Relaxed structures: MnZn3SeTe3

Hydrostatic pressure was applied to MnZn3SeTe3. The atoms and the lattice relaxed at each pressure.

MnZn3SeTe3 (Amm2), at 1 GPa, spin-polarized, relaxed in PBEsol (GPAW):
{"group": "Amm2", "cell": {"a": 4.232, "b": 8.355, "c": 11.918}, "sites": [["Mn", "2a", 0, 0, 0.2349], ["Se", "2b", 0.5, 0, 0.1214], ["Te", "2b", 0.5, 0, 0.6275], ["Te", "4d", 0, 0.2469, 0.3773], ["Zn", "2a", 0, 0, 0.753], ["Zn", "4e", 0.5, 0.2418, 0.0043]]}

MnZn3SeTe3 (Amm2), at 2 GPa, spin-polarized, relaxed in PBEsol (GPAW):
{"group": "Amm2", "cell": {"a": 4.21, "b": 8.303, "c": 11.851}, "sites": [["Mn", "2a", 0, 0, 0.2344], ["Se", "2b", 0.5, 0, 0.1212], ["Te", "2b", 0.5, 0, 0.6279], ["Te", "4d", 0, 0.2463, 0.3773], ["Zn", "2a", 0, 0, 0.7533], ["Zn", "4e", 0.5, 0.2421, 0.0043]]}

MnZn3SeTe3 (Amm2), at 4 GPa, spin-polarized, relaxed in PBEsol (GPAW):
{"group": "Amm2", "cell": {"a": 4.172, "b": 8.209, "c": 11.73}, "sites": [["Mn", "2a", 0, 0, 0.2332], ["Se", "2b", 0.5, 0, 0.1208], ["Te", "2b", 0.5, 0, 0.6286], ["Te", "4d", 0, 0.2449, 0.3774], ["Zn", "2a", 0, 0, 0.754], ["Zn", "4e", 0.5, 0.2426, 0.0042]]}
